Crystal record: Nb2S3Te (Imm2)

This crystal was modelled from W2S3Te (Imm2; itself made from WS2 by substitution) by replacing W by Nb.

Method
VASP relaxed the cell in PBE+D3(BJ), with PBE PAW potentials (S, Nb_sv, Te), a 450 eV cutoff, Gaussian smearing of 0.1 eV.

Computing times, on virtual CPUs of a shared server
Method | k-points | One run
PBE+D3(BJ) (VASP) | 9×9×9 | 3.7 min on 8 CPUs
One run is the wall time to compute the 12-atom cell from scratch, at fixed geometry with those k-points, plus any analysis of its bands, orbitals and charges, which differs between methods.

The density of states is a broadened average over interpolated bands, and can be 20% or more from the value at the Fermi level itself. The formation energy's elemental references include the S8 molecule.

Properties
Method | Formation energy (eV/atom) | Volume per atom (Å³) | Density of states within 0.4 eV of E_F (states/eV per atom)
PBE+D3(BJ) | −0.984 | 20.60 | 0.68

It has no band gap in PBE+D3(BJ), and the states at the Fermi level are mainly Nb d.

Structure
The crystal is orthorhombic (Imm2). Its primitive cell in POSCAR format:
Nb2S3Te
1.0
0 -3.3197 0
-5.832 0 0
-2.916 1.6599 -12.7693
S Te Nb
6 2 4
Direct
0.8086 0.508 0.6171
0.5616 0.1217 0.1232
0.4384 0.2449 0.8768
0.0597 0.6202 0.1193
0.1914 0.1252 0.3829
0.9403 0.7396 0.8807
0.6702 0.6506 0.3403
0.3298 0.9909 0.6597
0 0.3435 0
0.2505 0.3986 0.5011
0.5 0.8571 0
0.7495 0.8997 0.4989